Computed properties of NbW2Mo2 (I4mm)

The starting structure is that of W (Im-3m), with 2/5 of the W replaced by Mo and 1/5 of the W replaced by Nb in one ordered arrangement.

PBE: plane-wave DFT (VASP), gave the structure
PET-MAD-S 1.6: machine-learned potential, relaxed for itself
r2SCAN: meta-GGA DFT (VASP), at the PBE geometry

Computing times, on virtual CPUs of a shared server
Method | k-points | One run
PBE (VASP) | 12×12×12 | 4.1 min on 1 CPU
r2SCAN (VASP) | 12×12×12 | 6.1 min on 2 CPUs
PET-MAD-S 1.6 | n/a | under 1 s on 1 CPU
One run is the wall time to compute the 5-atom cell from scratch, at fixed geometry with those k-points, plus any analysis of its bands, orbitals and charges, which differs between methods.

The density of states is a broadened average over interpolated bands, and can be 20% or more from the value at the Fermi level itself.

The crystal is tetragonal (I4mm). Its primitive cell in extended XYZ format, in Å:
5
Lattice="0 3.192 0 -3.192 0 0 1.596 1.596 8.0219" pbc="T T T"
Nb 0 3.192 3.222
Mo 0 3.192 0.001
Mo -1.596 1.596 4.856
W 0 3.192 6.411
W -1.596 1.596 1.554

Property | Method and value
Formation energy (eV/atom) | PBE gives −0.069, PET-MAD-S 1.6 gives −0.032
Bulk modulus (GPa) | PET-MAD-S 1.6 gives 196
Density of states within 0.4 eV of E_F (states/eV per atom) | PBE gives 0.45, r2SCAN gives 0.41

At 0 K, PET-MAD-S 1.6 finds no imaginary vibration in a supercell of 80 atoms.